Tetragonal CaC4S4 from first principles

CaC4S4 was modelled from CaC4O4 (I41/amd) by replacing O by S.

The geometry is from r2SCAN (our DFT code, 500 eV cutoff) under symmetry constraints. Single-point runs followed with the hybrid HSE06 (VASP). Values from PBEsol (our DFT code) follow a separate relaxation.

Computing times, on virtual CPUs of a shared AMD EPYC server
Method | k-points | One run
r2SCAN (our DFT code) | 3×3×3 | 57 s on 1 CPU
PBEsol (our DFT code) | 3×3×3 | 36 s on 1 CPU
r2SCAN+D3(BJ) (our DFT code) | 3×3×3 | 28 s on 1 CPU
RS-DDH (our DFT code) | 2×2×2 | 67 s on 1 CPU
HSE06 (VASP) | 2×2×2 | not given
One run is the wall time to compute the 18-atom cell from scratch, at fixed geometry with those k-points, plus any analysis of its bands, orbitals and charges, which differs between methods. One run of RS-DDH (our DFT code) leaves out the run for its permittivity.

A machine-learned potential finds that this structure, once disturbed, distorts and gains at least 16 meV per atom. The formation energy's elemental references include diamond-cubic C and the S8 molecule.

The crystal is tetragonal (I41/amd). Its primitive cell in POSCAR format:
CaC4S4
1.0
-4.4231 4.4231 5.4923
4.4231 -4.4231 5.4923
4.4231 4.4231 -5.4923
C S Ca
8 8 2
Direct
0.818 0.818 0
0.932 0.432 0.5
0.568 0.068 0.5
0.182 0.182 0
0.9445 0.9445 0
0.8055 0.3055 0.5
0.6945 0.1945 0.5
0.0555 0.0555 0
0.5746 0.7385 0.8362
0.1754 0.5115 0.6638
0.4885 0.1523 0.6638
0.2615 0.0977 0.8362
0.9023 0.7385 0.1638
0.8477 0.5115 0.3362
0.4885 0.8246 0.3362
0.2615 0.4254 0.1638
0.25 0.75 0.5
0.5 0.5 0

At 0 K, r2SCAN finds it unstable, with imaginary vibration at the zone centre (down to 46i cm⁻¹).

Property | Method and value
Band gap (eV) | r2SCAN gives 1.88, HSE06 gives 2.45, PBEsol gives 1.51
Formation energy (eV/atom) | r2SCAN gives −0.068, PBEsol gives 0.047
Volume per atom (Å³) | r2SCAN gives 23.88, PBEsol gives 23.30
Mean static permittivity | r2SCAN gives 8.4, PBEsol gives 9.3

In r2SCAN the gap is nearly direct; the valence edge is mainly S p; the conduction edge is mainly C p and S p.